Computed properties of Sn2Hf3Ge5 (R3m)

Sn2Hf3Ge5 was modelled from Sn2Si3Ge5 (R3m; itself made from SiGe by substitution) by replacing Si by Hf.

How was it computed?
Structure relaxed by PBEsol in a DFT program. Relaxed separately: the machine-learned potential PET-OMAD-S.

Computing times, on virtual CPUs of a shared Intel Xeon (Granite Rapids) server
Method | k-points | One run
PBEsol | 9×9×9 | 3.3 min on 4 CPUs
PET-OMAD-S | n/a | under 1 s on 1 CPU
One run is the wall time to compute the 10-atom cell from scratch, at fixed geometry with those k-points, plus any analysis of its bands, orbitals and charges, which differs between methods.

The density of states is a broadened average over interpolated bands, and can be 20% or more from the value at the Fermi level itself.

Where are the atoms?
The crystal is trigonal (R3m). Its primitive cell in JSON:
{"lattice_angstrom": [[2.1544, 1.2439, 17.4283], [-2.1544, 1.2439, 17.4283], [0.0, -2.4877, 17.4283]], "species": ["Hf", "Hf", "Hf", "Ge", "Ge", "Ge", "Ge", "Ge", "Sn", "Sn"], "fractional": [[0.9992, 0.9992, 0.9992], [0.1973, 0.1973, 0.1973], [0.802, 0.802, 0.802], [0.65, 0.65, 0.65], [0.2478, 0.2478, 0.2478], [0.8516, 0.8516, 0.8516], [0.4521, 0.4521, 0.4521], [0.0498, 0.0498, 0.0498], [0.5991, 0.5991, 0.5991], [0.4012, 0.4012, 0.4012]]}

What does the calculation predict?
Property | Method and value
Formation energy (eV/atom) | PBEsol gives 0.308, PET-OMAD-S gives 0.287
Volume per atom (Å³) | PBEsol gives 28.02, PET-OMAD-S gives 27.81
Density of states at E_F (states/eV per atom) | PBEsol gives 0.11

It has no band gap in PBEsol, and the states at the Fermi level are mainly Hf d and Ge p.

What is known of its stability?
At 0 K, PET-OMAD-S finds it unstable, with imaginary vibration at the zone centre (down to 26i cm⁻¹). In PBEsol it is unstable against its elements.